Crystal record: CuGaOTe (P4/nmm)

CuGaOTe was derived from CuAlOTe (P4/nmm) by replacing Al by Ga.

Method
VASP relaxed the cell in r2SCAN, with PBE PAW potentials (O, Cu, Ga_d, Te), a 520 eV cutoff, Gaussian smearing of 0.1 eV. That geometry also served for the hybrid HSE06 (VASP). A copy was also relaxed with PBEsol (VASP) and the machine-learned potential SevenNet-l3i5.

Computing times, on virtual CPUs of a shared Intel Xeon server
Method | k-points | One run
r2SCAN (VASP) | 10×10×4 | 6.1 min on 4 CPUs
PBEsol (VASP) | 10×10×4 | 3.4 min on 1 CPU
HSE06 (VASP) | 8×8×4 | 19 min on 16 CPUs
SevenNet-l3i5 | n/a | under 1 s on 1 CPU
One run is the wall time to compute the 8-atom cell from scratch, at fixed geometry with those k-points, plus any analysis of its bands, orbitals and charges, which differs between methods. HSE06 (VASP) takes its exact exchange from every second k-point along each axis.

A machine-learned potential finds that this structure, once disturbed, distorts and gains at least 172 meV per atom. HSE06 tends to make a metal's bands too wide and its moments too large, so a GGA is often nearer to measurement. The density of states is a broadened average over interpolated bands, and can be 20% or more from the value at the Fermi level itself.

Structure
The crystal is tetragonal (P4/nmm). Its primitive cell in extended XYZ format, in Å:
8
Lattice="3.6859 0 0 0 3.6859 0 0 0 9.8725" pbc="T T T"
O 0 0 4.936
O 1.843 1.843 4.936
Ga 1.843 0 4.07
Ga 0 1.843 5.802
Cu 0 0 0
Cu 1.843 1.843 0
Te 1.843 0 8.028
Te 0 1.843 1.844

Properties
Formation energy (eV/atom): r2SCAN gives −0.644, PBEsol gives −0.623, SevenNet-l3i5 gives −0.617
Volume per atom (Å³): r2SCAN gives 16.77, PBEsol gives 16.25, SevenNet-l3i5 gives 15.97
Density of states at E_F (states/eV per atom): r2SCAN gives 0.42, HSE06 gives 0.29, PBEsol gives 0.41
Highest phonon at Γ (cm⁻¹): PBEsol gives 537, SevenNet-l3i5 gives 485

It has no band gap in r2SCAN. It has none in HSE06 either. BEEF-vdW in the program VASP disagrees on the volume per atom, giving 18.08 Å³.

Stability
At 0 K, PBEsol finds it unstable, with imaginary vibration at the zone centre (down to 26i cm⁻¹).